Relaxed structures: CdZnSn2O6

One point defect at a time was put into CdZnSn2O6: Zn vacancy; Cd vacancy; Zn-on-Cd antisite. The perfect cell has 40 atoms. Its lattice was held, and the atoms relaxed.

A neutral Zn-on-Cd antisite in CdZnSn2O6 (R3), 40-atom cell, relaxed in PBEsol (VASP):
{"group": "R3", "cell": {"a": 10.83, "c": 14.416}, "sites": [["Cd", "9b", 0.001, 0.4999, 0.6312], ["O", "9b", 0.0114, 0.8327, 0.0895], ["O", "9b", 0.0118, 0.3335, 0.0902], ["O", "9b", 0.0124, 0.1844, 0.5812], ["O", "9b", 0.0143, 0.6978, 0.5811], ["O", "9b", 0.0202, 0.1554, 0.2489], ["O", "9b", 0.1549, 0.1506, 0.7513], ["O", "9b", 0.1654, 0.6788, 0.0872], ["O", "9b", 0.1803, 0.0323, 0.9135], ["Sn", "3a", 0, 0, 0.1509], ["Sn", "3a", 0, 0, 0.8438], ["Sn", "9b", 0.001, 0.501, 0.1502], ["Sn", "9b", 0.1675, 0.8319, 0.1821], ["Zn", "3a", 0, 0, 0.3652], ["Zn", "3a", 0, 0, 0.6271], ["Zn", "9b", 0.0034, 0.5034, 0.3645]]}
